Relaxed structures: WSe2

One point defect at a time was put into WSe2: Se vacancy; W vacancy; W interstitial. The perfect cell has 24 atoms. Its lattice was held, and the atoms relaxed.

A neutral W interstitial in WSe2 (P63/mmc), 24-atom cell, relaxed in rev-vdW-DF2 (VASP) (doubtful: the cells may differ in a second way, such as a distortion that only some of them made, so their differences needn't come from the stated change):
25
Lattice="6.6051 0 0 -3.3025 5.7202 0 0 0 13.0949" pbc="T T T"
Se 4.148 0.467 1.72
Se 2.485 3.321 1.691
Se 0.777 0.516 1.789
Se -0.798 3.244 1.789
W 2.492 1.416 3.397
W 0.84 4.279 3.397
W 4.128 4.269 3.394
W 5.756 1.395 3.488
Se 0.851 0.443 5.077
Se 4.101 0.44 5.106
Se -0.824 3.344 5.077
Se 2.481 3.318 5.066
Se 0.715 2.299 7.723
Se 4.171 2.437 7.823
Se -0.8 5.237 7.823
Se 2.563 5.222 7.823
W 2.459 1.52 9.386
W 0.912 4.199 9.386
W 5.747 1.39 9.526
W -2.413 4.306 9.535
Se 0.819 2.359 11.157
W -0.142 5.618 11.201
Se 4.126 2.335 11.257
Se 2.452 5.235 11.257
Se -1.599 4.776 12.71
